Crystal record: Ag2TiSSe2 (Cmc21)

This crystal was modelled from Ag2SnSSe2 (Cmc21) by replacing Sn by Ti.

VASP relaxed the cell in r2SCAN, with PBE PAW potentials (S, Ti_sv, Se, Ag), a 450 eV cutoff, Gaussian smearing of 0.1 eV. That geometry also served for the hybrid HSE06 (VASP). A copy was also relaxed with PBEsol (VASP).

Computing times, on virtual CPUs of a shared Intel Xeon server
Method | k-points | One run
r2SCAN (VASP) | 5×5×5 | 6.6 min on 2 CPUs
PBEsol (VASP) | 5×5×5 | 5.5 min on 1 CPU
rSCAN (VASP) | 5×5×5 | 10 min on 1 CPU
HSE06 (VASP) | 3×3×3 | 9.2 min on 16 CPUs
One run is the wall time to compute the 12-atom cell from scratch, at fixed geometry with those k-points, plus any analysis of its bands, orbitals and charges, which differs between methods.

The formation energy's elemental references include the S8 molecule.

The crystal is orthorhombic (Cmc21). Its primitive cell in fractional coordinates:
a, b, c = 6.872, 6.872, 6.909 Å; α, β, γ = 90°, 90°, 61.47°
S 0.3662 0.6338 0.2013
S 0.6338 0.3662 0.7013
Se 0.3236 0.0042 0.6067
Se 0.6764 0.9958 0.1067
Se 0.9958 0.6764 0.6067
Se 0.0042 0.3236 0.1067
Ag 0.3318 0.935 0.9731
Ag 0.6682 0.065 0.4731
Ag 0.065 0.6682 0.9731
Ag 0.935 0.3318 0.4731
Ti 0.3406 0.6594 0.5416
Ti 0.6594 0.3406 0.0416

Ti has 2 S at 2.34 to 2.36 and 2 Se at 2.36 Å; Ag has 1 S at 2.52 and 3 Se at 2.57 to 2.75 Å.

Property | r2SCAN | HSE06 | PBEsol
Band gap (eV) | 0.60 | 1.18 | 0.23
Formation energy (eV/atom) | −0.701 | n/a | −0.551
Volume per atom (Å³) | 23.89 | n/a | 22.43
Harmonic-mean electron mass (m_e) | 0.937 | n/a | n/a
Harmonic-mean hole mass (m_e) | 0.57 | n/a | n/a

In r2SCAN the gap is indirect; the valence edge is mainly Se p and Ag d; the conduction edge is mainly Ti d.

At 0 K, the machine-learned potential PET-OMAD-S finds no imaginary vibration at the zone centre.